Relaxed structures: Hf2PdCu

In Hf2PdCu, every Pd atom was replaced by Zn, Ag or Au. Each began in the structure of Hf2PdCu, and the atoms and the lattice relaxed within its symmetry.

Hf2PdCu (P4/mmm), relaxed in WC (GPAW):
{"group": "P4/mmm", "cell": {"a": 3.272, "c": 6.401}, "sites": [["Cu", "1d", 0.5, 0.5, 0.5], ["Hf", "2g", 0, 0, 0.2568], ["Pd", "1c", 0.5, 0.5, 0]]}

Hf2PdCu (P4/mmm), relaxed in rMS-RPBEl (VASP):
{"group": "P4/mmm", "cell": {"a": 3.28, "c": 6.416}, "sites": [["Cu", "1d", 0.5, 0.5, 0.5], ["Hf", "2g", 0, 0, 0.2565], ["Pd", "1c", 0.5, 0.5, 0]]}

Hf2ZnCu (P4/mmm), relaxed in PBEsol (our DFT code):
{"group": "P4/mmm", "cell": {"a": 3.183, "c": 6.638}, "sites": [["Cu", "1d", 0.5, 0.5, 0.5], ["Hf", "2g", 0, 0, 0.256], ["Zn", "1c", 0.5, 0.5, 0]]}

Hf2ZnCu (P4/mmm), relaxed in WC (GPAW):
{"group": "P4/mmm", "cell": {"a": 3.191, "c": 6.646}, "sites": [["Cu", "1d", 0.5, 0.5, 0.5], ["Hf", "2g", 0, 0, 0.2557], ["Zn", "1c", 0.5, 0.5, 0]]}

Hf2ZnCu (P4/mmm), relaxed in rMS-RPBEl (VASP):
{"group": "P4/mmm", "cell": {"a": 3.222, "c": 6.608}, "sites": [["Cu", "1d", 0.5, 0.5, 0.5], ["Hf", "2g", 0, 0, 0.2565], ["Zn", "1c", 0.5, 0.5, 0]]}

Hf2AgCu (P4/mmm), relaxed in PBEsol (our DFT code):
{"group": "P4/mmm", "cell": {"a": 3.003, "c": 7.751}, "sites": [["Ag", "1c", 0.5, 0.5, 0], ["Cu", "1d", 0.5, 0.5, 0.5], ["Hf", "2g", 0, 0, 0.2703]]}

Hf2AgCu (P4/mmm), relaxed in WC (GPAW):
{"group": "P4/mmm", "cell": {"a": 3.017, "c": 7.736}, "sites": [["Ag", "1c", 0.5, 0.5, 0], ["Cu", "1d", 0.5, 0.5, 0.5], ["Hf", "2g", 0, 0, 0.2699]]}

Hf2AgCu (P4/mmm), relaxed in rMS-RPBEl (VASP):
{"group": "P4/mmm", "cell": {"a": 3.025, "c": 7.779}, "sites": [["Ag", "1c", 0.5, 0.5, 0], ["Cu", "1d", 0.5, 0.5, 0.5], ["Hf", "2g", 0, 0, 0.2706]]}

Hf2AuCu (P4/mmm), relaxed in PBEsol (our DFT code):
{"group": "P4/mmm", "cell": {"a": 3.239, "c": 6.724}, "sites": [["Au", "1c", 0.5, 0.5, 0], ["Cu", "1d", 0.5, 0.5, 0.5], ["Hf", "2g", 0, 0, 0.2664]]}

Hf2AuCu (P4/mmm), relaxed in WC (GPAW):
{"group": "P4/mmm", "cell": {"a": 3.249, "c": 6.738}, "sites": [["Au", "1c", 0.5, 0.5, 0], ["Cu", "1d", 0.5, 0.5, 0.5], ["Hf", "2g", 0, 0, 0.2666]]}

Hf2AuCu (P4/mmm), relaxed in rMS-RPBEl (VASP):
{"group": "P4/mmm", "cell": {"a": 3.255, "c": 6.729}, "sites": [["Au", "1c", 0.5, 0.5, 0], ["Cu", "1d", 0.5, 0.5, 0.5], ["Hf", "2g", 0, 0, 0.2653]]}
